Crystal record: Se3Cl2 (P21/c)

Se3Cl2 was derived from Te3Cl2 (P21/c) by replacing Te by Se.

Structure relaxed by r2SCAN+D3(BJ) in the program VASP. Also run on that structure: the hybrid HSE06@PBE (GPAW). Relaxed separately: PBE+D3(BJ) (VASP) and the machine-learned potential SevenNet-l3i5+D3(BJ).

Computing times, on virtual CPUs of a shared server
Method | k-points | One run
r2SCAN+D3(BJ) (VASP) | 3×3×2 | not given
r2SCAN+D3(BJ) (GPAW) | 3×3×2 | 3.9 min on 8 CPUs
PBE+D3(BJ) (VASP) | 3×3×2 | not given
GLLB-SC (GPAW) | 3×3×2 | 3.1 min on 2 CPUs
HSE06@PBE (GPAW) | 2×2×1 | 93 s on 4 CPUs
SevenNet-l3i5+D3(BJ) | n/a | under 1 s on 1 CPU
One run is the wall time to compute the 20-atom cell from scratch, at fixed geometry with those k-points, plus any analysis of its bands, orbitals and charges, which differs between methods.

Monoclinic, P21/c (No. 14), with a = 6.969 Å, b = 7.952 Å, c = 10.846 Å, β = 119.3°
Cl 4e (0.242, 0.014, 0.1692), 4e (0.758, 0.480, 0.0149)
Se 4e (0.264, 0.356, 0.3366), 4e (0.738, 0.135, 0.1747), 4e (0.004, 0.749, 0.4050)

Band gap (eV): r2SCAN+D3(BJ) gives 1.83, HSE06@PBE gives 2.36, PBE+D3(BJ) gives 1.56
Formation energy (eV/atom): r2SCAN+D3(BJ) gives −0.253, PBE+D3(BJ) gives −0.232, SevenNet-l3i5+D3(BJ) gives −0.231
Volume per atom (Å³): r2SCAN+D3(BJ) gives 26.20, PBE+D3(BJ) gives 25.81, SevenNet-l3i5+D3(BJ) gives 24.83
Bulk modulus (GPa): SevenNet-l3i5+D3(BJ) gives 14

In r2SCAN+D3(BJ) the gap is nearly direct; the valence edge is mainly Se p; the conduction edge is mainly Se p.

At 0 K, SevenNet-l3i5+D3(BJ) finds no imaginary vibration in a supercell of 80 atoms.